Pb2AlNbO6 (Pmm2)

This crystal was derived from Pb2BiNbO6 (Pmm2; itself made from PbTiO3 by substitution) by replacing Bi by Ti, then replacing Ti by Al.

Method
The geometry is from PBEsol (Quantum ESPRESSO, 40 Ry cutoff) under symmetry constraints. Single-point runs followed with r2SCAN (VASP) and WC (ABINIT). Values from the machine-learned potential MACE-MPA-0 follow a separate relaxation.

Computing times, on virtual CPUs of a shared server
Method | k-points | One run
PBEsol (Quantum ESPRESSO) | 8×4×8 | 3.9 min on 8 CPUs
WC (ABINIT) | 8×4×8 | not given
r2SCAN (VASP) | 8×4×8 | not given
MACE-MPA-0 | n/a | under 1 s on 1 CPU
One run is the wall time to compute the 10-atom cell from scratch, at fixed geometry with those k-points, plus any analysis of its bands, orbitals and charges, which differs between methods.

Spin-orbit coupling is left out of the properties listed below, though the crystal holds Pb.

Structure
The crystal is orthorhombic (Pmm2). Its primitive cell in extended XYZ format, in Å:
10
Lattice="3.9265 0 0 0 7.8028 0 0 0 3.9786" pbc="T T T"
O 1.963 5.826 1.895
O 0 0 1.956
O 1.963 0 3.865
O 1.963 1.977 1.895
O 0 3.901 1.896
O 1.963 3.901 3.854
Nb 1.963 0 1.765
Pb 0 5.598 3.7
Pb 0 2.205 3.7
Al 1.963 3.901 1.81

Nb has 6 O at 1.88 to 2.10 Å; Al has 6 O at 1.93 to 2.04 Å.

Properties
Property | Method and value
Band gap (eV) | r2SCAN gives 1.84, WC gives 1.51
Formation energy (eV/atom) | PBEsol gives −2.221, MACE-MPA-0 gives −2.237
Volume per atom (Å³) | PBEsol gives 12.19, MACE-MPA-0 gives 13.01
Harmonic-mean hole mass (m_e) | r2SCAN gives 0.50

Stability
At 0 K, MACE-MPA-0 finds a vibration that is very soft or unstable.